Relaxed structures: Nb12CS15

A second C atom was put on S sites at different distances from the first, in C-doped Nb3S4. All runs used one cell of 28 atoms, in which the atoms and the lattice relaxed.

Nb12CS15 (Pm), relaxed in r2SCAN:
{"group": "Pm", "cell": {"a": 9.561, "b": 6.746, "c": 9.684, "beta": 119.21}, "sites": [["C", "1a", 0.9611, 0, 0.5981], ["Nb", "1a", 0.4844, 0, 0.1121], ["Nb", "1a", 0.6288, 0, 0.5136], ["Nb", "1a", 0.8718, 0, 0.3577], ["Nb", "1b", 0.4813, 0.5, 0.1099], ["Nb", "1b", 0.6246, 0.5, 0.5158], ["Nb", "1b", 0.8848, 0.5, 0.3773], ["Nb", "2c", 0.1098, 0.241, 0.6347], ["Nb", "2c", 0.3783, 0.2508, 0.4902], ["Nb", "2c", 0.5141, 0.2547, 0.8898], ["S", "1a", 0.3375, 0, 0.6728], ["S", "1a", 0.349, 0, 0.2942], ["S", "1a", 0.7097, 0, 0.0504], ["S", "1b", 0.3337, 0.5, 0.6701], ["S", "1b", 0.3442, 0.5, 0.2914], ["S", "1b", 0.7138, 0.5, 0.0605], ["S", "1b", 0.9379, 0.5, 0.6539], ["S", "2c", 0.0612, 0.2499, 0.3591], ["S", "2c", 0.2843, 0.249, 0.9437], ["S", "2c", 0.6595, 0.2489, 0.7132], ["S", "2c", 0.6615, 0.2514, 0.3305]]}

Nb12CS15 (Pm), relaxed in PBEsol:
{"group": "Pm", "cell": {"a": 9.353, "b": 6.703, "c": 9.538, "beta": 119.1}, "sites": [["C", "1a", 0.9506, 0, 0.6024], ["Nb", "1a", 0.4851, 0, 0.1166], ["Nb", "1a", 0.6424, 0, 0.5171], ["Nb", "1a", 0.8702, 0, 0.3544], ["Nb", "1b", 0.4807, 0.5, 0.1134], ["Nb", "1b", 0.6297, 0.5, 0.5163], ["Nb", "1b", 0.8803, 0.5, 0.3712], ["Nb", "2c", 0.1092, 0.2357, 0.634], ["Nb", "2c", 0.3757, 0.2521, 0.4932], ["Nb", "2c", 0.5133, 0.2555, 0.8848], ["S", "1a", 0.3374, 0, 0.673], ["S", "1a", 0.3542, 0, 0.2997], ["S", "1a", 0.7101, 0, 0.049], ["S", "1b", 0.3294, 0.5, 0.6692], ["S", "1b", 0.3429, 0.5, 0.2922], ["S", "1b", 0.7144, 0.5, 0.059], ["S", "1b", 0.9391, 0.5, 0.6528], ["S", "2c", 0.0614, 0.2502, 0.3558], ["S", "2c", 0.2826, 0.2481, 0.9442], ["S", "2c", 0.6613, 0.2522, 0.3296], ["S", "2c", 0.6631, 0.2496, 0.7153]]}

Nb6CS7 (P1), close pair, relaxed in r2SCAN:
28
Lattice="0.0062 -0.0095 -6.7399 9.6179 0.0695 -0.0089 -4.8695 -8.247 -0.0072" pbc="T T T"
Nb -0.652 -7.176 -6.059
Nb -1.181 -4.161 -6.079
Nb 1.78 -5.153 -6.043
S 1.745 -7.762 -5.942
S -2.914 -5.921 -5.92
S 1.064 -2.785 -5.931
S 4.81 -2.844 -5.909
Nb 5.515 -1.031 -4.367
Nb 2.881 -2.973 -4.306
S -0.029 -5.464 -4.213
S 3.528 -5.365 -4.216
S 7.652 -2.529 -4.243
S 3.167 -0.312 -4.224
Nb 5.993 -4.347 -4.072
C -2.667 -5.437 -2.569
S 4.763 -2.721 -2.565
S 1.489 -7.783 -2.537
S 1.162 -2.791 -2.537
Nb 1.748 -5.199 -2.395
Nb -0.872 -6.945 -2.297
Nb -1.041 -4.057 -2.322
S 3.627 -5.388 -0.867
Nb 6.025 -4.261 -0.937
C -0.003 -5.454 -0.843
Nb 2.875 -3.022 -0.789
S 7.616 -2.365 -0.831
S 3.033 -0.393 -0.837
Nb 5.452 -0.982 -0.735

Nb6CS7 (P1), close pair, relaxed in PBEsol:
28
Lattice="0.0012 -0.0018 -6.5965 9.5546 0.081 -0.0017 -4.8476 -8.193 -0.0012" pbc="T T T"
Nb -0.671 -7.106 -5.902
Nb 1.737 -5.142 -5.905
Nb -1.171 -4.111 -5.918
S 1.71 -7.709 -5.804
S -2.883 -5.873 -5.802
S 1.037 -2.784 -5.798
S 4.783 -2.79 -5.766
Nb 2.872 -2.925 -4.196
Nb 5.461 -1 -4.188
S -0.034 -5.424 -4.126
S 3.513 -5.31 -4.12
S 7.591 -2.454 -4.126
S 3.099 -0.321 -4.132
Nb 5.951 -4.275 -3.99
S 1.513 -7.683 -2.47
C -2.629 -5.468 -2.523
S 1.121 -2.77 -2.468
S 4.72 -2.704 -2.5
Nb -0.871 -6.93 -2.289
Nb 1.713 -5.159 -2.342
Nb -1.064 -4.036 -2.293
Nb 5.956 -4.204 -0.913
C -0.018 -5.421 -0.815
S 3.61 -5.319 -0.844
Nb 2.878 -2.959 -0.769
S 7.556 -2.326 -0.806
Nb 5.423 -0.992 -0.772
S 3.012 -0.397 -0.815

Nb6CS7 (P1), middle pair, relaxed in r2SCAN:
28
Lattice="-0.002 -0.0133 -6.819 9.4829 0.0983 0.0028 -4.8233 -8.3994 -0.0177" pbc="T T T"
Nb 1.935 -5.235 -6.063
S 1.711 -7.917 -6.012
Nb -0.742 -7.434 -5.969
S -2.952 -5.99 -5.957
Nb -1.226 -4.178 -5.852
S 1.021 -2.915 -5.944
S 4.763 -2.733 -5.944
Nb 2.841 -3.111 -4.368
S 0.067 -5.655 -4.286
S 3.628 -5.468 -4.285
S 7.52 -2.392 -4.29
Nb 5.401 -0.87 -4.265
S 2.948 -0.404 -4.254
Nb 5.928 -4.299 -4.191
Nb -1.175 -4.165 -2.728
S 1.69 -7.917 -2.554
Nb -0.745 -7.395 -2.587
S 1.174 -2.972 -2.555
S 4.647 -2.712 -2.561
C -2.775 -5.462 -2.48
Nb 2.022 -5.303 -2.44
Nb 5.677 -4.477 -1.022
S -0.029 -5.589 -0.869
C 3.343 -5.014 -0.909
S 7.399 -2.627 -0.878
S 2.93 -0.335 -0.856
Nb 5.369 -0.888 -0.842
Nb 2.838 -2.943 -0.713

Nb6CS7 (P1), middle pair, relaxed in PBEsol:
28
Lattice="-0.0005 0.0011 -6.7168 9.3667 0.1195 0.0005 -4.7841 -8.2858 0.0012" pbc="T T T"
Nb 1.888 -5.185 -5.983
S 1.677 -7.794 -5.9
Nb -0.766 -7.283 -5.853
S -2.915 -5.917 -5.851
S 1.008 -2.867 -5.875
S 4.709 -2.694 -5.86
Nb -1.203 -4.113 -5.789
Nb 2.818 -3.012 -4.285
S 0.072 -5.55 -4.21
S 3.569 -5.365 -4.195
S 7.431 -2.325 -4.203
Nb 5.336 -0.88 -4.206
S 2.894 -0.388 -4.199
Nb 5.826 -4.214 -4.105
Nb -1.127 -4.09 -2.62
S 1.607 -7.778 -2.494
Nb -0.816 -7.218 -2.543
C -2.712 -5.447 -2.46
S 1.119 -2.869 -2.517
S 4.596 -2.659 -2.525
Nb 1.913 -5.203 -2.387
Nb 5.602 -4.379 -0.973
C 3.363 -4.951 -0.877
S -0.048 -5.513 -0.833
S 7.309 -2.516 -0.848
Nb 5.298 -0.901 -0.824
S 2.879 -0.319 -0.849
Nb 2.821 -2.882 -0.747

Nb6CS7 (Pm), far pair, relaxed in r2SCAN:
{"group": "Pm", "cell": {"a": 9.454, "b": 6.821, "c": 9.456, "beta": 118.72}, "sites": [["C", "1a", 0.0498, 0, 0.3907], ["C", "1a", 0.5757, 0, 0.6284], ["Nb", "1a", 0.1269, 0, 0.6487], ["Nb", "1a", 0.3254, 0, 0.475], ["Nb", "1a", 0.5175, 0, 0.8751], ["Nb", "1b", 0.1128, 0.5, 0.6294], ["Nb", "1b", 0.3722, 0.5, 0.4884], ["Nb", "1b", 0.5256, 0.5, 0.8918], ["Nb", "2c", 0.4952, 0.2544, 0.1144], ["Nb", "2c", 0.6285, 0.2322, 0.5188], ["Nb", "2c", 0.9014, 0.2341, 0.3726], ["S", "1a", 0.3017, 0, 0.9543], ["S", "1a", 0.6725, 0, 0.3306], ["S", "1b", 0.0597, 0.5, 0.345], ["S", "1b", 0.2936, 0.5, 0.9502], ["S", "1b", 0.6562, 0.5, 0.7062], ["S", "1b", 0.6735, 0.5, 0.3353], ["S", "2c", 0.3332, 0.2563, 0.6728], ["S", "2c", 0.3465, 0.2483, 0.2927], ["S", "2c", 0.7221, 0.2447, 0.0493], ["S", "2c", 0.9414, 0.2478, 0.6548]]}

Nb6CS7 (Pm), far pair, relaxed in PBEsol:
{"group": "Pm", "cell": {"a": 9.291, "b": 6.749, "c": 9.335, "beta": 118.59}, "sites": [["C", "1b", 0.3914, 0.5, 0.0551], ["C", "1b", 0.6437, 0.5, 0.5826], ["Nb", "1a", 0.4866, 0, 0.3673], ["Nb", "1a", 0.6342, 0, 0.115], ["Nb", "1a", 0.8872, 0, 0.5256], ["Nb", "1b", 0.4746, 0.5, 0.3268], ["Nb", "1b", 0.6506, 0.5, 0.1289], ["Nb", "1b", 0.8648, 0.5, 0.5197], ["Nb", "2c", 0.1212, 0.2445, 0.4981], ["Nb", "2c", 0.3691, 0.2676, 0.8936], ["Nb", "2c", 0.5153, 0.2708, 0.6279], ["S", "1a", 0.3404, 0, 0.6766], ["S", "1a", 0.3454, 0, 0.0571], ["S", "1a", 0.7032, 0, 0.6545], ["S", "1a", 0.9517, 0, 0.2953], ["S", "1b", 0.3299, 0.5, 0.6708], ["S", "1b", 0.9543, 0.5, 0.307], ["S", "2c", 0.0486, 0.2554, 0.723], ["S", "2c", 0.2885, 0.2515, 0.3433], ["S", "2c", 0.657, 0.2541, 0.9404], ["S", "2c", 0.6714, 0.2426, 0.3325]]}
